Relaxed structures: VPtSe4

Sheets with different numbers of (100) layers were taken from layered VPtSe4, stacked as in the bulk. Indices refer to the conventional cell of the ordered crystal (C2/m). Each sheet stands free in vacuum, and its atoms and in-plane lattice relaxed.

VPtSe4 (C2/m), spin-polarized, relaxed in r2SCAN+D3(BJ):
{"group": "C2/m", "cell": {"a": 24.192, "b": 3.609, "c": 5.916, "beta": 102.64}, "sites": [["Pt", "4i", 0.1248, 0, 0.1078], ["Se", "4i", 0.0537, 0, 0.7209], ["Se", "4i", 0.0697, 0.5, 0.2458], ["Se", "4i", 0.1786, 0, 0.5214], ["Se", "4i", 0.1926, 0.5, 0.0279], ["V", "4i", 0.122, 0.5, 0.6803]]}

VPtSe4 (C2/m), spin-polarized, relaxed in rVV10:
{"group": "C2/m", "cell": {"a": 24.152, "b": 3.674, "c": 6.056, "beta": 103.02}, "sites": [["Pt", "4i", 0.1249, 0, 0.1105], ["Se", "4i", 0.0531, 0, 0.72], ["Se", "4i", 0.0685, 0.5, 0.2495], ["Se", "4i", 0.1798, 0, 0.5256], ["Se", "4i", 0.1943, 0.5, 0.0295], ["V", "4i", 0.1225, 0.5, 0.6829]]}

A sheet of VPtSe4 (C2/m), 1 layer, spin-polarized, relaxed in r2SCAN+D3(BJ):
6
Lattice="5.893 0 0 0 3.5849 0 0 0 16.3234" pbc="T T F"
Se 1.92 0 6.498
Se 4.792 1.792 6.889
V 2.508 1.792 8.125
Pt 0.018 0 8.194
Se 3.754 0 9.471
Se 0.853 1.792 9.813

A sheet of VPtSe4 (C2/m), 1 layer, spin-polarized, relaxed in rVV10:
6
Lattice="5.9976 0 0 0 3.6285 0 0 0 16.3234" pbc="T T F"
Se 1.971 0 6.471
Se 4.853 1.814 6.858
V 2.544 1.814 8.126
Pt 0.021 0 8.191
Se 3.811 0 9.489
Se 0.89 1.814 9.854

A sheet of VPtSe4 (C2/m), 2 layers, spin-polarized, relaxed in r2SCAN+D3(BJ):
12
Lattice="5.9063 0 0 0 3.5916 0 0 0 22.2617" pbc="T T F"
Se 1.937 0 6.461
Se 4.807 1.796 6.836
Pt 0.024 0 8.14
V 2.53 1.796 8.089
Se 3.779 0 9.424
Se 0.845 1.796 9.752
Se 1.808 0 12.51
Se 4.78 1.796 12.838
Pt 2.629 1.796 14.122
V 0.123 0 14.173
Se 3.752 0 15.425
Se 0.715 1.796 15.8

A sheet of VPtSe4 (C2/m), 2 layers, spin-polarized, relaxed in rVV10:
12
Lattice="6.0234 0 0 0 3.6439 0 0 0 22.2617" pbc="T T F"
Se 1.981 0 6.45
Se 4.868 1.822 6.814
Pt 0.014 0 8.144
V 2.565 1.822 8.102
Se 3.839 0 9.454
Se 0.867 1.822 9.797
Se 1.839 0 12.464
Se 4.89 1.822 12.808
Pt 2.691 1.822 14.118
V 0.14 0 14.16
Se 3.861 0 15.448
Se 0.724 1.822 15.811
